Relaxed structures: YPt5As

In YPt5As, one As atom in 4 was replaced by Si, P or Sn. All runs used one cell of 28 atoms, in which the atoms and the lattice relaxed.

YPt5As (P4/mmm), relaxed in optPBE-vdW (VASP):
{"group": "P4/mmm", "cell": {"a": 4.128, "c": 7.268}, "sites": [["As", "1d", 0.5, 0.5, 0.5], ["Pt", "1c", 0.5, 0.5, 0], ["Pt", "4i", 0, 0.5, 0.2877], ["Y", "1a", 0, 0, 0]]}

YPt5As (P4/mmm), relaxed in r2SCAN+SOC (our DFT code):
{"group": "P4/mmm", "cell": {"a": 4.072, "c": 7.173}, "sites": [["As", "1d", 0.5, 0.5, 0.5], ["Pt", "1c", 0.5, 0.5, 0], ["Pt", "4i", 0, 0.5, 0.2896], ["Y", "1a", 0, 0, 0]]}

YPt5As (P4/mmm), relaxed in HSE06 (our DFT code):
{"group": "P4/mmm", "cell": {"a": 4.065, "c": 7.137}, "sites": [["As", "1d", 0.5, 0.5, 0.5], ["Pt", "1c", 0.5, 0.5, 0], ["Pt", "4i", 0, 0.5, 0.2905], ["Y", "1a", 0, 0, 0]]}

Si substituting for As in YPt5As (P4/mmm), 1 in 4, relaxed in r2SCAN (our DFT code):
{"group": "I4/mmm", "cell": {"a": 8.122, "c": 14.319}, "sites": [["As", "2a", 0, 0, 0], ["As", "4c", 0, 0.5, 0], ["Pt", "4d", 0, 0.5, 0.25], ["Pt", "4e", 0, 0, 0.2506], ["Pt", "16n", 0, 0.2469, 0.3973], ["Pt", "16n", 0, 0.2505, 0.1052], ["Si", "2b", 0, 0, 0.5], ["Y", "8f", 0.25, 0.25, 0.25]]}

Si substituting for As in YPt5As (P4/mmm), 1 in 4, relaxed in PBEsol (our DFT code):
{"group": "I4/mmm", "cell": {"a": 8.077, "c": 14.202}, "sites": [["As", "2a", 0, 0, 0], ["As", "4c", 0, 0.5, 0], ["Pt", "4d", 0, 0.5, 0.25], ["Pt", "4e", 0, 0, 0.2505], ["Pt", "16n", 0, 0.2472, 0.3968], ["Pt", "16n", 0, 0.2504, 0.1055], ["Si", "2b", 0, 0, 0.5], ["Y", "8f", 0.25, 0.25, 0.25]]}

Si substituting for As in YPt5As (P4/mmm), 1 in 4, relaxed in optPBE-vdW (VASP):
{"group": "I4/mmm", "cell": {"a": 8.228, "c": 14.483}, "sites": [["As", "2a", 0, 0, 0], ["As", "4c", 0, 0.5, 0], ["Pt", "4d", 0, 0.5, 0.25], ["Pt", "4e", 0, 0, 0.2504], ["Pt", "16n", 0, 0.2463, 0.3966], ["Pt", "16n", 0, 0.2506, 0.1061], ["Si", "2b", 0, 0, 0.5], ["Y", "8f", 0.25, 0.25, 0.25]]}

Si substituting for As in YPt5As (P4/mmm), 1 in 4, relaxed in r2SCAN+SOC (our DFT code):
{"group": "I4/mmm", "cell": {"a": 8.116, "c": 14.31}, "sites": [["As", "2a", 0, 0, 0], ["As", "4c", 0, 0.5, 0], ["Pt", "4d", 0, 0.5, 0.25], ["Pt", "4e", 0, 0, 0.2506], ["Pt", "16n", 0, 0.2469, 0.3973], ["Pt", "16n", 0, 0.2504, 0.1053], ["Si", "2b", 0, 0, 0.5], ["Y", "8f", 0.25, 0.25, 0.25]]}

Si substituting for As in YPt5As (P4/mmm), 1 in 4, relaxed in HSE06 (our DFT code):
{"group": "I4/mmm", "cell": {"a": 8.098, "c": 14.262}, "sites": [["As", "2a", 0, 0, 0], ["As", "4c", 0, 0.5, 0], ["Pt", "4d", 0, 0.5, 0.25], ["Pt", "4e", 0, 0, 0.2506], ["Pt", "16n", 0, 0.2473, 0.3974], ["Pt", "16n", 0, 0.2503, 0.1047], ["Si", "2b", 0, 0, 0.5], ["Y", "8f", 0.25, 0.25, 0.25]]}

P substituting for As in YPt5As (P4/mmm), 1 in 4, relaxed in r2SCAN (our DFT code):
{"group": "I4/mmm", "cell": {"a": 8.127, "c": 14.294}, "sites": [["As", "2a", 0, 0, 0], ["As", "4c", 0, 0.5, 0], ["P", "2b", 0, 0, 0.5], ["Pt", "4d", 0, 0.5, 0.25], ["Pt", "4e", 0, 0, 0.2497], ["Pt", "16n", 0, 0.2453, 0.3976], ["Pt", "16n", 0, 0.251, 0.105], ["Y", "8f", 0.25, 0.25, 0.25]]}

P substituting for As in YPt5As (P4/mmm), 1 in 4, relaxed in PBEsol (our DFT code):
{"group": "I4/mmm", "cell": {"a": 8.082, "c": 14.17}, "sites": [["As", "2a", 0, 0, 0], ["As", "4c", 0, 0.5, 0], ["P", "2b", 0, 0, 0.5], ["Pt", "4d", 0, 0.5, 0.25], ["Pt", "4e", 0, 0, 0.2497], ["Pt", "16n", 0, 0.2455, 0.3972], ["Pt", "16n", 0, 0.2509, 0.1053], ["Y", "8f", 0.25, 0.25, 0.25]]}

P substituting for As in YPt5As (P4/mmm), 1 in 4, relaxed in optPBE-vdW (VASP):
{"group": "I4/mmm", "cell": {"a": 8.234, "c": 14.462}, "sites": [["As", "2a", 0, 0, 0], ["As", "4c", 0, 0.5, 0], ["P", "2b", 0, 0, 0.5], ["Pt", "4d", 0, 0.5, 0.25], ["Pt", "4e", 0, 0, 0.2497], ["Pt", "16n", 0, 0.2452, 0.3968], ["Pt", "16n", 0, 0.251, 0.106], ["Y", "8f", 0.25, 0.25, 0.25]]}

P substituting for As in YPt5As (P4/mmm), 1 in 4, relaxed in r2SCAN+SOC (our DFT code):
{"group": "I4/mmm", "cell": {"a": 8.122, "c": 14.284}, "sites": [["As", "2a", 0, 0, 0], ["As", "4c", 0, 0.5, 0], ["P", "2b", 0, 0, 0.5], ["Pt", "4d", 0, 0.5, 0.25], ["Pt", "4e", 0, 0, 0.2497], ["Pt", "16n", 0, 0.2453, 0.3976], ["Pt", "16n", 0, 0.251, 0.1051], ["Y", "8f", 0.25, 0.25, 0.25]]}

P substituting for As in YPt5As (P4/mmm), 1 in 4, relaxed in HSE06 (our DFT code):
{"group": "I4/mmm", "cell": {"a": 8.101, "c": 14.231}, "sites": [["As", "2a", 0, 0, 0], ["As", "4c", 0, 0.5, 0], ["P", "2b", 0, 0, 0.5], ["Pt", "4d", 0, 0.5, 0.25], ["Pt", "4e", 0, 0, 0.2497], ["Pt", "16n", 0, 0.2455, 0.3977], ["Pt", "16n", 0, 0.251, 0.1047], ["Y", "8f", 0.25, 0.25, 0.25]]}

Sn substituting for As in YPt5As (P4/mmm), 1 in 4, relaxed in r2SCAN (our DFT code):
{"group": "I4/mmm", "cell": {"a": 8.182, "c": 14.466}, "sites": [["As", "2a", 0, 0, 0], ["As", "4c", 0, 0.5, 0], ["Pt", "4d", 0, 0.5, 0.25], ["Pt", "4e", 0, 0, 0.2513], ["Pt", "16n", 0, 0.2481, 0.1056], ["Pt", "16n", 0, 0.2576, 0.3913], ["Sn", "2b", 0, 0, 0.5], ["Y", "8f", 0.25, 0.25, 0.25]]}

Sn substituting for As in YPt5As (P4/mmm), 1 in 4, relaxed in PBEsol (our DFT code):
{"group": "I4/mmm", "cell": {"a": 8.132, "c": 14.356}, "sites": [["As", "2a", 0, 0, 0], ["As", "4c", 0, 0.5, 0], ["Pt", "4d", 0, 0.5, 0.25], ["Pt", "4e", 0, 0, 0.2511], ["Pt", "16n", 0, 0.2482, 0.1058], ["Pt", "16n", 0, 0.2574, 0.3908], ["Sn", "2b", 0, 0, 0.5], ["Y", "8f", 0.25, 0.25, 0.25]]}

Sn substituting for As in YPt5As (P4/mmm), 1 in 4, relaxed in optPBE-vdW (VASP):
{"group": "I4/mmm", "cell": {"a": 8.282, "c": 14.663}, "sites": [["As", "2a", 0, 0, 0], ["As", "4c", 0, 0.5, 0], ["Pt", "4d", 0, 0.5, 0.25], ["Pt", "4e", 0, 0, 0.251], ["Pt", "16n", 0, 0.2483, 0.1066], ["Pt", "16n", 0, 0.2569, 0.3903], ["Sn", "2b", 0, 0, 0.5], ["Y", "8f", 0.25, 0.25, 0.25]]}

Sn substituting for As in YPt5As (P4/mmm), 1 in 4, relaxed in r2SCAN+SOC (our DFT code):
{"group": "I4/mmm", "cell": {"a": 8.173, "c": 14.471}, "sites": [["As", "2a", 0, 0, 0], ["As", "4c", 0, 0.5, 0], ["Pt", "4d", 0, 0.5, 0.25], ["Pt", "4e", 0, 0, 0.2513], ["Pt", "16n", 0, 0.2481, 0.1057], ["Pt", "16n", 0, 0.2577, 0.3912], ["Sn", "2b", 0, 0, 0.5], ["Y", "8f", 0.25, 0.25, 0.25]]}

Sn substituting for As in YPt5As (P4/mmm), 1 in 4, relaxed in HSE06 (our DFT code):
{"group": "I4/mmm", "cell": {"a": 8.164, "c": 14.392}, "sites": [["As", "2a", 0, 0, 0], ["As", "4c", 0, 0.5, 0], ["Pt", "4d", 0, 0.5, 0.25], ["Pt", "4e", 0, 0, 0.2515], ["Pt", "16n", 0, 0.248, 0.105], ["Pt", "16n", 0, 0.258, 0.3918], ["Sn", "2b", 0, 0, 0.5], ["Y", "8f", 0.25, 0.25, 0.25]]}
